PdPtLiZn (I4/mmm)

This crystal was built from Pd2AuZn (P4/mmm) by replacing 50% of the Pd by Pt in an ordered pattern, then replacing Au by Li.

Method
r2SCAN: meta-GGA DFT (our DFT code), gave the structure
HSE06: hybrid DFT (our DFT code), relaxed for itself
PBEsol: plane-wave DFT (our DFT code), relaxed for itself
PET-OMAD-S: machine-learned potential, relaxed for itself

Computing times, on virtual CPUs of a shared Intel Xeon server
Method | k-points | One run
r2SCAN (our DFT code) | 9×9×9 | 85 s on 1 CPU
PBEsol (our DFT code) | 9×9×9 | 86 s on 1 CPU
r2SCAN+SOC (our DFT code) | 9×9×9 | 2.1 min on 2 CPUs
HSE06 (our DFT code) | 7×7×7 | 2 min on 6 CPUs
PET-OMAD-S | n/a | under 1 s on 1 CPU
One run is the wall time to compute the 8-atom cell from scratch, at fixed geometry with those k-points, plus any analysis of its bands, orbitals and charges, which differs between methods.

The cell's proportions changed by 24% as it relaxed. HSE06 tends to make a metal's bands too wide and its moments too large, so a GGA is often nearer to measurement. The density of states is a broadened average over interpolated bands, and can be 20% or more from the value at the Fermi level itself.

Structure
{"space_group": "I4/mmm (No. 139)", "abc_angstrom": [4.254, 4.254, 11.818], "angles": [90, 90, 90], "sites": [["Zn", "4d", 0, 0.5, 0.25], ["Pd", "4e", 0, 0, 0.1238], ["Pt", "4e", 0, 0, 0.3781], ["Li", "4c", 0, 0.5, 0]]}

Stability
At 0 K, PBEsol finds no imaginary vibration at the zone centre.

Properties
Property | r2SCAN | HSE06 | PBEsol | PET-OMAD-S
Formation energy (eV/atom) | −0.586 | −0.681 | −0.534 | −0.532
Volume per atom (Å³) | 13.36 | 13.50 | 13.14 | 13.14
Bulk modulus (GPa) | 132 | 123 | 137 | 130
Density of states at E_F (states/eV per atom) | 0.18 | 0.17 | 0.20 | n/a
Shear modulus (GPa) | 57 | 58 | 59 | 54
Debye temperature from elasticity (K) | 311 | 315 | 316 | 301

It has no band gap in r2SCAN. It has none in HSE06 either. In GPAW, PBEsol gives a density of states at E_F of 1.13 states/eV per atom (while in our DFT code it gives 0.20 states/eV per atom). VdW-DF2 in the program VASP disagrees on the volume per atom, giving 15.21 Å³.